Relaxed structures: NiAs2

The outermost plane of As on both faces of a (111) film of NiAs2 was replaced by P, Sb or Bi. The film has 9 atoms in its cell. They relaxed, at the in-plane lattice that an earlier step gave it.

A (111) film of NiAs2, about 10 Å thick, relaxed in PBEsol (VASP):
9
Lattice="4.0883 0 0 -2.0442 3.5406 0 0 0 21.3452" pbc="T T F"
As 0 0 6.608
Ni 0 2.36 7.436
As 2.044 1.18 8.129
As 0 2.36 9.905
Ni 2.044 1.18 10.673
As 0 0 11.44
As 2.044 1.18 13.217
Ni 0 0 13.91
As 0 2.36 14.738

A (111) film of NiAs2, about 10 Å thick, with P for the outermost As, relaxed in PBEsol (VASP):
9
Lattice="4.0883 0 0 -2.0442 3.5406 0 0 0 21.1302" pbc="T T F"
P 0 0 6.716
Ni 0 2.36 7.301
As 2.044 1.18 8.014
As 0 2.36 9.808
Ni 2.044 1.18 10.565
As 0 0 11.323
As 2.044 1.18 13.116
Ni 0 0 13.829
P 0 2.36 14.415

A (111) film of NiAs2, about 10 Å thick, with Sb for the outermost As, relaxed in PBEsol (VASP):
9
Lattice="4.0883 0 0 -2.0442 3.5406 0 0 0 21.1302" pbc="T T F"
Sb 0 0 6.121
Ni 0 2.36 7.307
As 2.044 1.18 7.989
As 0 2.36 9.77
Ni 2.044 1.18 10.565
As 0 0 11.36
As 2.044 1.18 13.141
Ni 0 0 13.823
Sb 0 2.36 15.01

A (111) film of NiAs2, about 10 Å thick, with Bi for the outermost As, relaxed in PBEsol (VASP):
9
Lattice="4.0883 0 0 -2.0442 3.5406 0 0 0 21.1302" pbc="T T F"
Bi 0 0 5.924
Ni 0 2.36 7.326
As 2.044 1.18 7.947
As 0 2.36 9.755
Ni 2.044 1.18 10.565
As 0 0 11.375
As 2.044 1.18 13.183
Ni 0 0 13.804
Bi 0 2.36 15.206
